Sc3Mn3Sn2 (P-6m2)

This crystal was derived from Ti3Mn3Sn2 (P-6m2; itself made from Mn3Sn by substitution) by replacing Ti by Sc.

How was it computed?
GPAW relaxed the cell in PBE, with GPAW's PBE PAW data sets, plane waves to 550 eV, Gaussian smearing of 0.1 eV. A copy was also relaxed with the machine-learned potential MACE-MPA-0 and AM05 (VASP).

Computing times, on virtual CPUs of a shared server
Method | k-points | One run
PBE (GPAW) | 8×8×9 | 4.7 min on 8 CPUs
AM05 (VASP) | 8×8×9 | not given
revTPSS (VASP) | 8×8×9 | not given
MACE-MPA-0 | n/a | under 1 s on 1 CPU
One run is the wall time to compute the 8-atom cell from scratch, at fixed geometry with those k-points, plus any analysis of its bands, orbitals and charges, which differs between methods.

The density of states is a broadened average over interpolated bands, and can be 20% or more from the value at the Fermi level itself. The formation energy's elemental references include antiferromagnetic fcc Mn. The spins were started parallel, and another order may lie lower.

Where are the atoms?
The crystal is hexagonal (P-6m2). Its primitive cell in extended XYZ format, in Å:
8
Lattice="0 5.2888 3.0535 0 -5.2888 3.0535 4.6957 0 0" pbc="T T T"
Sc 0 -0.867 1.502
Sc 0 -0.867 4.605
Sc 0 -3.555 3.053
Mn 2.348 0.877 4.588
Mn 2.348 0.877 1.519
Mn 2.348 3.535 3.053
Sn 0 1.763 3.053
Sn 2.348 -1.763 3.053

What does the calculation predict?
Property | Method and value
Formation energy (eV/atom) | PBE gives −0.091, MACE-MPA-0 gives −0.108, AM05 gives −0.069
Spin moment per atom (μB) | PBE gives 1.02, AM05 gives 1.00
Volume per atom (Å³) | PBE gives 18.96, MACE-MPA-0 gives 19.37, AM05 gives 18.10
Bulk modulus (GPa) | MACE-MPA-0 gives 48
Density of states at E_F (states/eV per atom) | PBE gives 0.81, AM05 gives 0.79

It has no band gap in PBE, and the states at the Fermi level are mainly Mn d and Sc d.

What is known of its stability?
At 0 K, MACE-MPA-0 finds it unstable, with imaginary vibration in a supercell of 64 atoms (down to 33i cm⁻¹).